Relaxed structures: PdSeS

Films of PdSeS with (100) faces were cut to different thicknesses. Each has the bulk's composition, and bare surfaces. Indices refer to the conventional cell of the ordered crystal (Pca21). The in-plane lattice was held at the bulk's, and all atoms relaxed.

PdSeS (Pca21), relaxed in PBE (GPAW):
{"group": "Pca2_1", "cell": {"a": 5.763, "b": 5.642, "c": 8.578}, "sites": [["Pd", "4a", 0.002, 0.7572, 0.0039], ["S", "4a", 0.1194, 0.8615, 0.5782], ["Se", "4a", 0.112, 0.3555, 0.9179]]}

The (100) surface of PdSeS (Pca21), 5.8 Å film, relaxed in PBE (GPAW):
12
Lattice="5.6414 0 0 0 8.5903 0 0 0 17.296" pbc="T T F"
S 4.963 1.335 6.547
Se 2.135 3.071 6.555
Se 3.514 8.465 7.528
Pd 1.367 0.96 7.557
Pd 4.269 3.299 7.648
S 0.675 4.345 7.754
S 0.675 0.05 9.542
Pd 4.269 7.594 9.648
Pd 1.367 5.256 9.739
Se 3.514 4.17 9.768
S 4.963 5.63 10.749
Se 2.135 7.366 10.741

The (100) surface of PdSeS (Pca21), 8.8 Å film, relaxed in PBE (GPAW):
18
Lattice="5.6414 0 0 0 8.5903 0 0 0 20.2197" pbc="T T F"
S 5.023 1.359 6.331
Se 2.172 3.274 6.471
Pd 1.458 1.022 7.249
Pd 4.345 3.337 7.486
Se 3.649 8.576 7.548
S 0.771 4.271 7.987
S 0.789 0.625 9.433
Se 3.583 3.371 9.804
Pd 4.277 8.528 9.953
Pd 1.365 4.233 10.267
Se 2.058 7.666 10.416
S 4.852 4.92 10.787
S 4.871 8.566 12.233
Se 1.993 4.281 12.672
Pd 1.296 7.632 12.734
Pd 4.183 5.317 12.971
Se 3.469 7.57 13.748
S 0.619 5.654 13.889

The (100) surface of PdSeS (Pca21), 11.7 Å film, relaxed in PBE (GPAW):
24
Lattice="5.6414 0 0 0 8.5903 0 0 0 23.1435" pbc="T T F"
S 4.982 1.361 6.354
Se 2.133 3.261 6.426
Pd 1.423 1.029 7.264
Pd 4.327 3.416 7.39
Se 3.603 8.573 7.58
S 0.749 4.351 7.911
S 0.735 0.686 9.442
Se 3.565 3.416 9.692
Pd 4.217 0.071 9.98
Pd 1.318 4.139 10.196
Se 1.977 7.831 10.636
S 4.819 4.818 10.921
S 4.819 0.523 12.223
Se 1.977 3.536 12.508
Pd 1.318 8.434 12.947
Pd 4.217 4.366 13.163
Se 3.565 7.711 13.451
S 0.735 4.981 13.702
S 0.749 0.055 15.232
Se 3.603 4.278 15.564
Pd 4.327 7.711 15.753
Pd 1.423 5.324 15.879
Se 2.133 7.556 16.718
S 4.982 5.657 16.79
